Monoclinic Sn8Ge3C5 from first principles

This crystal was built from Sn8Ge3Si5 (Pm; itself made from Sn by substitution) by replacing Si by C.

We optimised the atoms and lattice with plane-wave r2SCAN in VASP, keeping the symmetry. For comparison we relaxed it with PBEsol (GPAW) and the machine-learned potential PET-OMAD-S.

Computing times, on virtual CPUs of a shared Intel Xeon server
Method | k-points | One run
r2SCAN (VASP) | 4×7×3 | not given
PBEsol (GPAW) | 4×7×3 | 2.6 min on 6 CPUs
PET-OMAD-S | n/a | under 1 s on 1 CPU
One run is the wall time to compute the 16-atom cell from scratch, at fixed geometry with those k-points, plus any analysis of its bands, orbitals and charges, which differs between methods.

An atom moved by 1.7 Å as the cell relaxed, so its bonds may not be those that it was built with. The cell's proportions changed by 44% as it relaxed. A machine-learned potential finds that this structure, once disturbed, distorts and gains at least 115 meV per atom. The formation energy's elemental references include diamond-cubic C. The density of states is a broadened average over interpolated bands, and can be 20% or more from the value at the Fermi level itself.

The crystal is monoclinic, Pm (No. 6), with a = 9.154 Å, b = 3.123 Å, c = 11.558 Å, β = 111.7°. Its sites are C 1a (0.098, 0, 0.2382), 1b (0.438, 1/2, 0.3953), 1a (0.761, 0, 0.2794), 1b (0.743, 1/2, 0.0214), 1a (0.680, 0, 0.9483); Ge 1a (0.994, 0, 0.3568), 1a (0.330, 0, 0.3017), 1b (0.684, 1/2, 0.1727); Sn 1a (0.713, 0, 0.7584), 1b (0.701, 1/2, 0.4495), 1b (0.085, 1/2, 0.5766), 1b (0.009, 1/2, 0.0974), 1b (0.365, 1/2, 0.0879), 1a (0.070, 0, 0.8709), 1a (0.415, 0, 0.8615), 1b (0.414, 1/2, 0.5839).

At 0 K, PET-OMAD-S finds it unstable, with imaginary vibration at the zone centre (down to 54i cm⁻¹). In r2SCAN it is unstable against its elements.

Method | Formation energy (eV/atom) | Volume per atom (Å³) | Density of states within 0.4 eV of E_F (states/eV per atom)
r2SCAN | 0.705 | 19.18 | 0.26
PBEsol | 0.630 | 18.53 | 0.30
PET-OMAD-S | 0.628 | 18.59 | n/a

It has no band gap in r2SCAN.